Ga3BiSb2Se6Te3 (P31m)

This crystal was derived from InSbSe2Te (Cm; itself made from In2Se3 by substitution) by replacing In by Ga, then replacing 33.3% of the Sb by Bi in an ordered pattern.

VASP relaxed the cell in r2SCAN+D3(BJ), with PBE PAW potentials (Ga_d, Se, Sb, Te, Bi_d), a 450 eV cutoff, Gaussian smearing of 0.1 eV. That geometry also served for the hybrid HSE06+D3(BJ) (VASP) and LDA (GPAW). A copy was also relaxed with rev-vdW-DF2 (Quantum ESPRESSO).

Computing times, on virtual CPUs of a shared Intel Xeon server
Method | k-points | One run
r2SCAN+D3(BJ) (VASP) | 6×6×4 | not given
r2SCAN+D3(BJ) (GPAW) | 6×6×4 | 6.2 min on 8 CPUs
rev-vdW-DF2 (Quantum ESPRESSO) | 6×6×4 | not given
LDA (GPAW) | 6×6×4 | 7 min on 2 CPUs
r2SCAN-L (VASP) | 6×6×4 | not given
r2SCAN+rVV10 (VASP) | 6×6×4 | not given
HSE06+D3(BJ) (VASP) | 6×6×4 | not given
One run is the wall time to compute the 15-atom cell from scratch, at fixed geometry with those k-points, plus any analysis of its bands, orbitals and charges, which differs between methods. HSE06+D3(BJ) (VASP) takes its exact exchange from every second k-point along each axis.

HSE06+D3(BJ) tends to make a metal's bands too wide and its moments too large, so a GGA is often nearer to measurement. The density of states is a broadened average over interpolated bands, and can be 20% or more from the value at the Fermi level itself.

data_Ga3BiSb2Se6Te3
_symmetry_space_group_name_H-M 'P31m'
_symmetry_Int_Tables_number 157
_cell_length_a 6.825
_cell_length_b 6.825
_cell_length_c 9.758
_cell_angle_alpha 90
_cell_angle_beta 90
_cell_angle_gamma 120
loop_
_atom_site_label
_atom_site_fract_x
_atom_site_fract_y
_atom_site_fract_z
Se1 0 0.3327 0.0278
Se2 0 0 0.3198
Se3 0.3333 0.6667 0.3156
Ga1 0 0.67 0.1946
Bi1 0 0 0.8288
Sb1 0.3333 0.6667 0.8231
Te1 0 0.6571 0.6356

Method | Formation energy (eV/atom) | Volume per atom (Å³) | Density of states within 0.4 eV of E_F (states/eV per atom)
r2SCAN+D3(BJ) | −0.332 | 26.24 | 0.12
HSE06+D3(BJ) | n/a | n/a | 0.06
rev-vdW-DF2 | −0.274 | 26.55 | 0.18
LDA | n/a | n/a | 0.16

It has no band gap in r2SCAN+D3(BJ). It has none in HSE06+D3(BJ) either.